CdMgZnTe3 (Imm2)

This crystal was built from CdHgZnTe3 (Imm2; itself made from HgTe by substitution) by replacing Hg by Mg.

VASP relaxed the cell in PBEsol, with PBE PAW potentials (Mg, Zn, Cd, Te), a 500 eV cutoff, Gaussian smearing of 0.1 eV. That geometry also served for the hybrid PBE0@PBE (GPAW) and MS2 (GPAW). A copy was also relaxed with the machine-learned potential PET-OMat-S.

Computing times, on virtual CPUs of a shared server
Method | k-points | One run
PBEsol (VASP) | 8×8×8 | not given
MS2 (GPAW) | 8×8×8 | 39 min on 8 CPUs
PBE0@PBE (GPAW) | 5×5×5 | 22 min on 6 CPUs
PET-OMat-S | n/a | under 1 s on 1 CPU
One run is the wall time to compute the 6-atom cell from scratch, at fixed geometry with those k-points, plus any analysis of its bands, orbitals and charges, which differs between methods.

Spin-orbit coupling is left out of the properties listed below, though the crystal holds Te.

The crystal is orthorhombic, Imm2 (No. 44), with a = 4.461 Å, b = 4.471 Å, c = 19.139 Å. Its sites are Zn 2a (0, 0, 0.9995); Cd 2a (0, 0, 0.6630); Te 2b (0, 1/2, 0.2515), 2b (1/2, 0, 0.4239), 2b (1/2, 0, 0.0750); Mg 2a (0, 0, 0.3371). Mg has 4 Te at 2.77 to 2.78 Å; Zn has 4 Te at 2.66 Å; Cd has 4 Te at 2.80 Å.

Property | Method and value
Band gap (eV) | PBEsol gives 1.23, PBE0@PBE gives 2.74, MS2 gives 1.65
Formation energy (eV/atom) | PBEsol gives −0.520, PET-OMat-S gives −0.596
Volume per atom (Å³) | PBEsol gives 31.81, PET-OMat-S gives 33.40
Bulk modulus (GPa) | PET-OMat-S gives 37
Harmonic-mean electron mass (m_e) | PBEsol gives 0.103
Harmonic-mean hole mass (m_e) | PBEsol gives 0.24

In PBEsol the gap is direct; the valence edge is mainly Te p; the conduction edge is mainly Te s and Zn s.

At 0 K, PET-OMat-S finds no imaginary vibration in a supercell of 24 atoms.